Relaxed structures: Si3N4

Biaxial strain was applied to Si3N4 in the (11-20) plane. Positive strain is tensile. The atoms and the rest of the lattice relaxed, so that the only stress is the imposed one.

Si3N4 (P31c), +0.8% biaxial strain in the (11-20) plane, relaxed in PBE (VASP):
{"group": "Cc", "cell": {"a": 7.766, "b": 13.634, "c": 5.705, "beta": 90.09}, "sites": [["N", "4a", 0.0006, 0.3332, 0.3569], ["N", "4a", 0.1321, 0.4774, 0.0314], ["N", "4a", 0.1498, 0.1949, 0.0305], ["N", "4a", 0.2183, 0.1722, 0.5294], ["N", "4a", 0.3159, 0.0029, 0.7669], ["N", "4a", 0.3389, 0.3431, 0.2657], ["N", "4a", 0.3447, 0.3405, 0.7664], ["N", "4a", 0.4993, 0.5, 0.5117], ["Si", "4a", 0.0296, 0.4582, 0.304], ["Si", "4a", 0.1745, 0.2556, 0.302], ["Si", "4a", 0.2107, 0.0433, 0.5122], ["Si", "4a", 0.2967, 0.2151, 0.8021], ["Si", "4a", 0.33, 0.416, 0.012], ["Si", "4a", 0.4589, 0.3738, 0.5126]]}

Si3N4 (P31c), +1.6% biaxial strain in the (11-20) plane, relaxed in PBE (VASP):
{"group": "Cc", "cell": {"a": 7.731, "b": 13.742, "c": 5.751, "beta": 90.15}, "sites": [["N", "4a", 0.001, 0.3331, 0.3547], ["N", "4a", 0.1316, 0.4776, 0.0319], ["N", "4a", 0.1501, 0.1949, 0.0303], ["N", "4a", 0.2187, 0.1722, 0.5284], ["N", "4a", 0.3152, 0.0035, 0.7681], ["N", "4a", 0.3393, 0.3434, 0.266], ["N", "4a", 0.3448, 0.3404, 0.7673], ["N", "4a", 0.4987, 0.5, 0.5124], ["Si", "4a", 0.0299, 0.4578, 0.3043], ["Si", "4a", 0.1752, 0.2554, 0.3009], ["Si", "4a", 0.211, 0.0435, 0.5127], ["Si", "4a", 0.2963, 0.2154, 0.8009], ["Si", "4a", 0.3298, 0.4157, 0.0125], ["Si", "4a", 0.4585, 0.3742, 0.5135]]}

Si3N4 (P31c), +2.4% biaxial strain in the (11-20) plane, relaxed in PBE (VASP):
{"group": "Cc", "cell": {"a": 7.694, "b": 13.851, "c": 5.796, "beta": 90.22}, "sites": [["N", "4a", 0.0014, 0.333, 0.3527], ["N", "4a", 0.131, 0.4777, 0.0324], ["N", "4a", 0.1504, 0.1949, 0.0302], ["N", "4a", 0.2191, 0.1722, 0.5274], ["N", "4a", 0.3146, 0.004, 0.7692], ["N", "4a", 0.3397, 0.3438, 0.2662], ["N", "4a", 0.3448, 0.3404, 0.7681], ["N", "4a", 0.4981, 0.4999, 0.513], ["Si", "4a", 0.0303, 0.4574, 0.3046], ["Si", "4a", 0.1759, 0.2551, 0.2998], ["Si", "4a", 0.2113, 0.0437, 0.5131], ["Si", "4a", 0.2958, 0.2156, 0.7998], ["Si", "4a", 0.3296, 0.4154, 0.0128], ["Si", "4a", 0.4581, 0.3746, 0.5144]]}

Si3N4 (P31c), +2.4% biaxial strain in the (11-20) plane, other dimensions held, relaxed in PBE (VASP):
{"group": "Cc", "cell": {"a": 7.809, "b": 13.851, "c": 5.796, "beta": 90.0}, "sites": [["N", "4a", 0.0008, 0.3332, 0.351], ["N", "4a", 0.1314, 0.4776, 0.0309], ["N", "4a", 0.1503, 0.1951, 0.0297], ["N", "4a", 0.2187, 0.1725, 0.5281], ["N", "4a", 0.3147, 0.0043, 0.7695], ["N", "4a", 0.338, 0.3443, 0.2677], ["N", "4a", 0.3467, 0.3403, 0.7689], ["N", "4a", 0.4989, 0.5, 0.5134], ["Si", "4a", 0.0295, 0.4579, 0.3031], ["Si", "4a", 0.1749, 0.2557, 0.3004], ["Si", "4a", 0.2107, 0.0436, 0.5136], ["Si", "4a", 0.2968, 0.2154, 0.8002], ["Si", "4a", 0.3298, 0.416, 0.0132], ["Si", "4a", 0.459, 0.3741, 0.5141]]}
